Computed properties of WPd6Au2 (C2/m)

This crystal was built from CrPd6Au2 (C2/m) by replacing Cr by W.

How was it computed?
We optimised the atoms and lattice with plane-wave PBEsol in our DFT code, keeping the symmetry. For comparison we relaxed it with the hybrid HSE06 (our DFT code), the machine-learned potential MACE-MPA-0 and the hybrid HSE12s (our DFT code).

Computing times, on virtual CPUs of a shared AMD EPYC server
Method | k-points | One run
PBEsol (our DFT code) | 10×10×4 | 98 s on 1 CPU
r2SCAN (VASP) | 10×10×4 | not given
HSE12s (our DFT code) | 10×10×4 | 81 s on 12 CPUs
HSE06 (our DFT code) | 10×10×4 | 75 s on 12 CPUs
MACE-MPA-0 | n/a | under 1 s on 1 CPU
PBEsol+DMFT (w2dynamics) | 10×10×4 | not given
One run is the wall time to compute the 9-atom cell from scratch, at fixed geometry with those k-points, plus any analysis of its bands, orbitals and charges, which differs between methods. DMFT's k-points and times are for primitive cells, which can have fewer atoms, and one run covers its bands and all the iterations of its loop.

HSE06 tends to make a metal's bands too wide and its moments too large, so a GGA is often nearer to measurement. HSE12s tends to make a metal's bands too wide and its moments too large, so a GGA is often nearer to measurement. HSE12s is a refit of the screened hybrid HSE06, with more exact exchange of half the range. The density of states is a broadened average over interpolated bands, and can be 20% or more from the value at the Fermi level itself.

Where are the atoms?
The crystal is monoclinic (C2/m). Its primitive cell in POSCAR format:
WPd6Au2
1.0
4.3829 -1.9746 -0.0283
4.3829 1.9746 -0.0283
-2.5726 0 7.8454
W Pd Au
1 6 2
Direct
0 0 0
0.0006 0.0006 0.6751
0.9994 0.9994 0.3249
0.3333 0.3333 0.1057
0.6667 0.6667 0.8943
0.3368 0.3368 0.445
0.6632 0.6632 0.555
0.3352 0.3352 0.777
0.6648 0.6648 0.223

What does the calculation predict?
Property | PBEsol | HSE06 | MACE-MPA-0 | HSE12s
Formation energy (eV/atom) | −0.058 | −0.061 | −0.028 | n/a
Volume per atom (Å³) | 15.06 | 15.37 | 15.84 | 15.34
Bulk modulus (GPa) | n/a | n/a | 178 | n/a
Density of states at E_F (states/eV per atom) | 0.80 | 0.53 | n/a | 0.54

It has no band gap in PBEsol. It has none in HSE12s or HSE06 either. Dynamical mean-field theory (PBEsol+DMFT in w2dynamics; U = 5.1 eV and J = 0.7 eV on Pd d) describes the paramagnet at 600 K. Such results depend on U and J. The paramagnet is a Fermi liquid. It has a mass enhancement of 1.0 and no large unscreened d moment.

What is known of its stability?
At 0 K, MACE-MPA-0 finds no imaginary vibration in a supercell of 72 atoms.